Relaxed structures: CuCoSnSe4

In CuCoSnSe4, a fraction x of the Sn atoms was replaced by Ti. Every composition used one cell of 14 atoms with 2 of these sites, and the atoms and the lattice relaxed.

Cu2Co2TiSnSe8 (C2/m), unstable to distortion according to a learned potential, relaxed in PBEsol:
{"group": "C2/m", "cell": {"a": 12.154, "b": 7.318, "c": 7.287, "beta": 122.75}, "sites": [["Co", "4f", 0.25, 0.25, 0.5], ["Cu", "4i", 0.1287, 0.5, 0.8902], ["Se", "4i", 0.2432, 0.5, 0.707], ["Se", "4i", 0.2481, 0, 0.7222], ["Se", "8j", 0.0158, 0.2516, 0.2797], ["Sn", "2a", 0, 0, 0], ["Ti", "2c", 0, 0, 0.5]]}

Cu2Co2TiSnSe8 (C2/m), unstable to distortion according to a learned potential, relaxed in HSE06:
{"group": "C2/m", "cell": {"a": 12.555, "b": 7.352, "c": 7.423, "beta": 124.3}, "sites": [["Co", "4f", 0.25, 0.25, 0.5], ["Cu", "4i", 0.132, 0.5, 0.8866], ["Se", "4i", 0.246, 0, 0.7175], ["Se", "4i", 0.2482, 0.5, 0.7124], ["Se", "8j", 0.0164, 0.2477, 0.2782], ["Sn", "2a", 0, 0, 0], ["Ti", "2c", 0, 0, 0.5]]}

CuCoTiSe4 (Imma), unstable to distortion according to a learned potential, relaxed in PBEsol:
{"group": "Imma", "cell": {"a": 6.966, "b": 7.373, "c": 10.156}, "sites": [["Co", "4a", 0, 0, 0], ["Cu", "4e", 0, 0.25, 0.3705], ["Se", "8h", 0, 0.0043, 0.7641], ["Se", "8i", 0.2241, 0.25, 0.9987], ["Ti", "4d", 0.25, 0.25, 0.75]]}

CuCoTiSe4 (Imma), unstable to distortion according to a learned potential, relaxed in HSE06:
{"group": "Imma", "cell": {"a": 7.202, "b": 7.351, "c": 10.302}, "sites": [["Co", "4a", 0, 0, 0], ["Cu", "4e", 0, 0.25, 0.3772], ["Se", "8h", 0, 0.0077, 0.7642], ["Se", "8i", 0.2213, 0.25, 0.996], ["Ti", "4d", 0.25, 0.25, 0.75]]}
